Relaxed structures: Cu3N

In Cu3N, one Cu atom in 24 was replaced by Sc or Rh. All runs used one cell of 32 atoms, in which the atoms and the lattice relaxed.

Cu3N (Pm-3m), relaxed in vdW-DF3-opt1 (Quantum ESPRESSO):
{"group": "Pm-3m", "cell": {"a": 3.778}, "sites": [["Cu", "3c", 0, 0.5, 0.5], ["N", "1b", 0.5, 0.5, 0.5]]}

Cu3N (Pm-3m), relaxed in r2SCAN0 (our DFT code):
{"group": "Pm-3m", "cell": {"a": 3.794}, "sites": [["Cu", "3c", 0, 0.5, 0.5], ["N", "1b", 0.5, 0.5, 0.5]]}

Sc substituting for Cu in Cu3N (Pm-3m), 1 in 24, spin-polarized, relaxed in r2SCAN (our DFT code):
{"group": "P4/mmm", "cell": {"a": 7.574, "c": 7.72}, "sites": [["Cu", "1b", 0, 0, 0.5], ["Cu", "1c", 0.5, 0.5, 0], ["Cu", "1d", 0.5, 0.5, 0.5], ["Cu", "2e", 0, 0.5, 0.5], ["Cu", "2f", 0, 0.5, 0], ["Cu", "8s", 0, 0.253, 0.2629], ["Cu", "8t", 0.2504, 0.5, 0.2496], ["N", "2g", 0, 0, 0.2629], ["N", "2h", 0.5, 0.5, 0.2498], ["N", "4i", 0, 0.5, 0.2513], ["Sc", "1a", 0, 0, 0]]}

Sc substituting for Cu in Cu3N (Pm-3m), 1 in 24, spin-polarized, relaxed in PBEsol (our DFT code):
{"group": "P4/mmm", "cell": {"a": 7.524, "c": 7.674}, "sites": [["Cu", "1b", 0, 0, 0.5], ["Cu", "1c", 0.5, 0.5, 0], ["Cu", "1d", 0.5, 0.5, 0.5], ["Cu", "2e", 0, 0.5, 0.5], ["Cu", "2f", 0, 0.5, 0], ["Cu", "8s", 0, 0.2529, 0.2636], ["Cu", "8t", 0.2504, 0.5, 0.2497], ["N", "2g", 0, 0, 0.2627], ["N", "2h", 0.5, 0.5, 0.2498], ["N", "4i", 0, 0.5, 0.2509], ["Sc", "1a", 0, 0, 0]]}

Sc substituting for Cu in Cu3N (Pm-3m), 1 in 24, spin-polarized, relaxed in r2SCAN+D3(BJ) (our DFT code):
{"group": "P4/mmm", "cell": {"a": 7.53, "c": 7.681}, "sites": [["Cu", "1b", 0, 0, 0.5], ["Cu", "1c", 0.5, 0.5, 0], ["Cu", "1d", 0.5, 0.5, 0.5], ["Cu", "2e", 0, 0.5, 0.5], ["Cu", "2f", 0, 0.5, 0], ["Cu", "8s", 0, 0.2529, 0.2632], ["Cu", "8t", 0.2504, 0.5, 0.2497], ["N", "2g", 0, 0, 0.2628], ["N", "2h", 0.5, 0.5, 0.2498], ["N", "4i", 0, 0.5, 0.2511], ["Sc", "1a", 0, 0, 0]]}

Rh substituting for Cu in Cu3N (Pm-3m), 1 in 24, relaxed in r2SCAN (our DFT code):
{"group": "P4/mmm", "cell": {"a": 7.574, "c": 7.62}, "sites": [["Cu", "1b", 0, 0, 0.5], ["Cu", "1c", 0.5, 0.5, 0], ["Cu", "1d", 0.5, 0.5, 0.5], ["Cu", "2e", 0, 0.5, 0.5], ["Cu", "2f", 0, 0.5, 0], ["Cu", "8s", 0, 0.2499, 0.249], ["Cu", "8t", 0.2499, 0.5, 0.2508], ["N", "2g", 0, 0, 0.2607], ["N", "2h", 0.5, 0.5, 0.2499], ["N", "4i", 0, 0.5, 0.25], ["Rh", "1a", 0, 0, 0]]}

Rh substituting for Cu in Cu3N (Pm-3m), 1 in 24, relaxed in PBEsol (our DFT code):
{"group": "P4/mmm", "cell": {"a": 7.528, "c": 7.574}, "sites": [["Cu", "1b", 0, 0, 0.5], ["Cu", "1c", 0.5, 0.5, 0], ["Cu", "1d", 0.5, 0.5, 0.5], ["Cu", "2e", 0, 0.5, 0.5], ["Cu", "2f", 0, 0.5, 0], ["Cu", "8s", 0, 0.2501, 0.2487], ["Cu", "8t", 0.2499, 0.5, 0.251], ["N", "2g", 0, 0, 0.2601], ["N", "2h", 0.5, 0.5, 0.2498], ["N", "4i", 0, 0.5, 0.25], ["Rh", "1a", 0, 0, 0]]}

Rh substituting for Cu in Cu3N (Pm-3m), 1 in 24, relaxed in vdW-DF3-opt1 (Quantum ESPRESSO):
{"group": "P4/mmm", "cell": {"a": 7.552, "c": 7.601}, "sites": [["Cu", "1b", 0, 0, 0.5], ["Cu", "1c", 0.5, 0.5, 0], ["Cu", "1d", 0.5, 0.5, 0.5], ["Cu", "2e", 0, 0.5, 0.5], ["Cu", "2f", 0, 0.5, 0], ["Cu", "8s", 0, 0.2501, 0.2484], ["Cu", "8t", 0.2499, 0.5, 0.2509], ["N", "2g", 0, 0, 0.2607], ["N", "2h", 0.5, 0.5, 0.2498], ["N", "4i", 0, 0.5, 0.25], ["Rh", "1a", 0, 0, 0]]}

Rh substituting for Cu in Cu3N (Pm-3m), 1 in 24, relaxed in r2SCAN+D3(BJ) (our DFT code):
{"group": "P4/mmm", "cell": {"a": 7.533, "c": 7.586}, "sites": [["Cu", "1b", 0, 0, 0.5], ["Cu", "1c", 0.5, 0.5, 0], ["Cu", "1d", 0.5, 0.5, 0.5], ["Cu", "2e", 0, 0.5, 0.5], ["Cu", "2f", 0, 0.5, 0], ["Cu", "8s", 0, 0.25, 0.2497], ["Cu", "8t", 0.2499, 0.5, 0.2507], ["N", "2g", 0, 0, 0.2608], ["N", "2h", 0.5, 0.5, 0.2499], ["N", "4i", 0, 0.5, 0.25], ["Rh", "1a", 0, 0, 0]]}

Rh substituting for Cu in Cu3N (Pm-3m), 1 in 24, relaxed in HSE06 (our DFT code) (doubtful: the run may have ended in a false, metastable or unconverged electronic or spin state):
{"group": "P4/mmm", "cell": {"a": 7.644, "c": 7.637}, "sites": [["Cu", "1b", 0, 0, 0.5], ["Cu", "1c", 0.5, 0.5, 0], ["Cu", "1d", 0.5, 0.5, 0.5], ["Cu", "2e", 0, 0.5, 0.5], ["Cu", "2f", 0, 0.5, 0], ["Cu", "8s", 0, 0.2499, 0.2479], ["Cu", "8t", 0.2499, 0.5, 0.2506], ["N", "2g", 0, 0, 0.2582], ["N", "2h", 0.5, 0.5, 0.2499], ["N", "4i", 0, 0.5, 0.2501], ["Rh", "1a", 0, 0, 0]]}
